Relaxed structures: GaAl11

Shear strain was applied to GaAl11 between [010] and [001]. The strain is the decrease of the right angle between them, in hundredths of a radian. Indices refer to the conventional cell of the ordered crystal (Amm2). On the hexagonal axes of the simpler crystal in which Al and Ga aren't told apart, [001] is of the type <10-10> and [010] is of the type <11-20>. Only the atoms relaxed in the strained cells.

GaAl11 (Amm2), +1.12% shear strain between [010] and [001], relaxed in PBEsol (VASP):
{"group": "Pm", "cell": {"a": 2.85, "b": 9.373, "c": 7.452, "beta": 100.38}, "sites": [["Al", "1a", 0.1096, 0, 0.2209], ["Al", "1a", 0.4469, 0, 0.8897], ["Al", "1b", 0.2209, 0.5, 0.4438], ["Al", "1b", 0.5553, 0.5, 0.1118], ["Al", "1b", 0.8882, 0.5, 0.778], ["Al", "2c", 0.3337, 0.2515, 0.6667], ["Al", "2c", 0.6662, 0.2496, 0.3332], ["Al", "2c", 0.9997, 0.2501, 0.9994], ["Ga", "1a", 0.7798, 0, 0.5572]]}

GaAl11 (Amm2), +2.25% shear strain between [010] and [001], relaxed in PBEsol (VASP):
{"group": "Pm", "cell": {"a": 2.85, "b": 9.373, "c": 7.437, "beta": 99.75}, "sites": [["Al", "1a", 0.1086, 0, 0.2209], ["Al", "1a", 0.4491, 0, 0.8898], ["Al", "1b", 0.2198, 0.5, 0.4437], ["Al", "1b", 0.5546, 0.5, 0.1117], ["Al", "1b", 0.8875, 0.5, 0.7779], ["Al", "2c", 0.3341, 0.2515, 0.6667], ["Al", "2c", 0.6657, 0.2496, 0.3332], ["Al", "2c", 0.9999, 0.2501, 0.9994], ["Ga", "1a", 0.7811, 0, 0.5573]]}

GaAl11 (Amm2), +3.38% shear strain between [010] and [001], relaxed in PBEsol (VASP):
{"group": "Pm", "cell": {"a": 2.85, "b": 9.373, "c": 7.422, "beta": 99.13}, "sites": [["Al", "1a", 0.1078, 0, 0.2209], ["Al", "1a", 0.4517, 0, 0.8898], ["Al", "1b", 0.2187, 0.5, 0.4438], ["Al", "1b", 0.5538, 0.5, 0.1118], ["Al", "1b", 0.8865, 0.5, 0.778], ["Al", "2c", 0.3344, 0.2515, 0.6667], ["Al", "2c", 0.6652, 0.2496, 0.3331], ["Al", "2c", 0, 0.25, 0.9994], ["Ga", "1a", 0.7822, 0, 0.5572]]}
